Relaxed structures: InScZnO4

Biaxial strain was applied to InScZnO4 in the (0001) plane. Positive strain is tensile. The atoms and the rest of the lattice relaxed, so that the only stress is the imposed one.

InScZnO4 (R3m), relaxed in WC (SIESTA):
{"group": "R3m", "cell": {"a": 3.413, "c": 26.302}, "sites": [["In", "3a", 0, 0, 0.9999], ["O", "3a", 0, 0, 0.1325], ["O", "3a", 0, 0, 0.2921], ["O", "3a", 0, 0, 0.7047], ["O", "3a", 0, 0, 0.8779], ["Sc", "3a", 0, 0, 0.213], ["Zn", "3a", 0, 0, 0.7798]]}

InScZnO4 (R3m), -2% biaxial strain in the (0001) plane, relaxed in r2SCAN (VASP):
{"group": "R3m", "cell": {"a": 3.344, "c": 26.875}, "sites": [["In", "3a", 0, 0, 0.9993], ["O", "3a", 0, 0, 0.1333], ["O", "3a", 0, 0, 0.2921], ["O", "3a", 0, 0, 0.7048], ["O", "3a", 0, 0, 0.8792], ["Sc", "3a", 0, 0, 0.2132], ["Zn", "3a", 0, 0, 0.7781]]}

InScZnO4 (R3m), -2% biaxial strain in the (0001) plane, relaxed in PBEsol (Quantum ESPRESSO):
{"group": "R3m", "cell": {"a": 3.324, "c": 26.791}, "sites": [["In", "3a", 0, 0, 0.001], ["O", "3a", 0, 0, 0.1206], ["O", "3a", 0, 0, 0.2953], ["O", "3a", 0, 0, 0.7081], ["O", "3a", 0, 0, 0.8664], ["Sc", "3a", 0, 0, 0.7867], ["Zn", "3a", 0, 0, 0.2219]]}

InScZnO4 (R3m), -2% biaxial strain in the (0001) plane, relaxed in WC (SIESTA):
{"group": "R3m", "cell": {"a": 3.345, "c": 26.755}, "sites": [["In", "3a", 0, 0, 0.0006], ["O", "3a", 0, 0, 0.1217], ["O", "3a", 0, 0, 0.2947], ["O", "3a", 0, 0, 0.7086], ["O", "3a", 0, 0, 0.8664], ["Sc", "3a", 0, 0, 0.787], ["Zn", "3a", 0, 0, 0.2209]]}

InScZnO4 (R3m), -1% biaxial strain in the (0001) plane, relaxed in r2SCAN (VASP):
{"group": "R3m", "cell": {"a": 3.378, "c": 26.668}, "sites": [["In", "3a", 0, 0, 0.0005], ["O", "3a", 0, 0, 0.121], ["O", "3a", 0, 0, 0.2954], ["O", "3a", 0, 0, 0.7076], ["O", "3a", 0, 0, 0.8672], ["Sc", "3a", 0, 0, 0.7868], ["Zn", "3a", 0, 0, 0.2215]]}

InScZnO4 (R3m), -1% biaxial strain in the (0001) plane, relaxed in PBEsol (Quantum ESPRESSO):
{"group": "R3m", "cell": {"a": 3.358, "c": 26.583}, "sites": [["In", "3a", 0, 0, 0.9992], ["O", "3a", 0, 0, 0.1331], ["O", "3a", 0, 0, 0.2922], ["O", "3a", 0, 0, 0.7045], ["O", "3a", 0, 0, 0.8792], ["Sc", "3a", 0, 0, 0.2133], ["Zn", "3a", 0, 0, 0.7785]]}

InScZnO4 (R3m), -1% biaxial strain in the (0001) plane, relaxed in WC (SIESTA):
{"group": "R3m", "cell": {"a": 3.379, "c": 26.541}, "sites": [["In", "3a", 0, 0, 0.9996], ["O", "3a", 0, 0, 0.133], ["O", "3a", 0, 0, 0.2917], ["O", "3a", 0, 0, 0.705], ["O", "3a", 0, 0, 0.8782], ["Sc", "3a", 0, 0, 0.213], ["Zn", "3a", 0, 0, 0.7794]]}

InScZnO4 (R3m), +1% biaxial strain in the (0001) plane, relaxed in r2SCAN (VASP):
{"group": "R3m", "cell": {"a": 3.446, "c": 26.221}, "sites": [["In", "3a", 0, 0, 0], ["O", "3a", 0, 0, 0.1318], ["O", "3a", 0, 0, 0.2931], ["O", "3a", 0, 0, 0.7042], ["O", "3a", 0, 0, 0.8784], ["Sc", "3a", 0, 0, 0.2132], ["Zn", "3a", 0, 0, 0.7794]]}

InScZnO4 (R3m), +1% biaxial strain in the (0001) plane, relaxed in PBEsol (Quantum ESPRESSO):
{"group": "R3m", "cell": {"a": 3.426, "c": 26.134}, "sites": [["In", "3a", 0, 0, 0.0003], ["O", "3a", 0, 0, 0.1212], ["O", "3a", 0, 0, 0.296], ["O", "3a", 0, 0, 0.7071], ["O", "3a", 0, 0, 0.8679], ["Sc", "3a", 0, 0, 0.7868], ["Zn", "3a", 0, 0, 0.2208]]}

InScZnO4 (R3m), +1% biaxial strain in the (0001) plane, relaxed in WC (SIESTA):
{"group": "R3m", "cell": {"a": 3.447, "c": 26.05}, "sites": [["In", "3a", 0, 0, 0.9997], ["O", "3a", 0, 0, 0.1224], ["O", "3a", 0, 0, 0.2955], ["O", "3a", 0, 0, 0.7075], ["O", "3a", 0, 0, 0.8681], ["Sc", "3a", 0, 0, 0.7871], ["Zn", "3a", 0, 0, 0.2196]]}

InScZnO4 (R3m), +2% biaxial strain in the (0001) plane, relaxed in r2SCAN (VASP):
{"group": "R3m", "cell": {"a": 3.48, "c": 25.99}, "sites": [["In", "3a", 0, 0, 0.9997], ["O", "3a", 0, 0, 0.1219], ["O", "3a", 0, 0, 0.2961], ["O", "3a", 0, 0, 0.7066], ["O", "3a", 0, 0, 0.8687], ["Sc", "3a", 0, 0, 0.7869], ["Zn", "3a", 0, 0, 0.2202]]}

InScZnO4 (R3m), +2% biaxial strain in the (0001) plane, relaxed in PBEsol (Quantum ESPRESSO):
{"group": "R3m", "cell": {"a": 3.46, "c": 25.895}, "sites": [["In", "3a", 0, 0, 0], ["O", "3a", 0, 0, 0.1215], ["O", "3a", 0, 0, 0.2963], ["O", "3a", 0, 0, 0.7067], ["O", "3a", 0, 0, 0.8684], ["Sc", "3a", 0, 0, 0.7868], ["Zn", "3a", 0, 0, 0.2203]]}

InScZnO4 (R3m), +2% biaxial strain in the (0001) plane, relaxed in WC (SIESTA):
{"group": "R3m", "cell": {"a": 3.481, "c": 25.801}, "sites": [["In", "3a", 0, 0, 0.9994], ["O", "3a", 0, 0, 0.1227], ["O", "3a", 0, 0, 0.2957], ["O", "3a", 0, 0, 0.7072], ["O", "3a", 0, 0, 0.8687], ["Sc", "3a", 0, 0, 0.7872], ["Zn", "3a", 0, 0, 0.2192]]}

InScZnO4 (R3m), +2% biaxial strain in the (0001) plane, other dimensions held, relaxed in r2SCAN (VASP):
{"group": "R3m", "cell": {"a": 3.48, "c": 26.45}, "sites": [["In", "3a", 0, 0, 0.0002], ["O", "3a", 0, 0, 0.1215], ["O", "3a", 0, 0, 0.296], ["O", "3a", 0, 0, 0.7068], ["O", "3a", 0, 0, 0.8679], ["Sc", "3a", 0, 0, 0.7868], ["Zn", "3a", 0, 0, 0.2208]]}

InScZnO4 (R3m), +2% biaxial strain in the (0001) plane, other dimensions held, relaxed in PBEsol (Quantum ESPRESSO):
{"group": "R3m", "cell": {"a": 3.46, "c": 26.362}, "sites": [["In", "3a", 0, 0, 0.0004], ["O", "3a", 0, 0, 0.1211], ["O", "3a", 0, 0, 0.2962], ["O", "3a", 0, 0, 0.707], ["O", "3a", 0, 0, 0.8676], ["Sc", "3a", 0, 0, 0.7868], ["Zn", "3a", 0, 0, 0.2209]]}

InScZnO4 (R3m), +2% biaxial strain in the (0001) plane, other dimensions held, relaxed in WC (SIESTA):
{"group": "R3m", "cell": {"a": 3.481, "c": 26.302}, "sites": [["In", "3a", 0, 0, 0.9999], ["O", "3a", 0, 0, 0.1223], ["O", "3a", 0, 0, 0.2956], ["O", "3a", 0, 0, 0.7075], ["O", "3a", 0, 0, 0.8678], ["Sc", "3a", 0, 0, 0.7871], ["Zn", "3a", 0, 0, 0.2199]]}
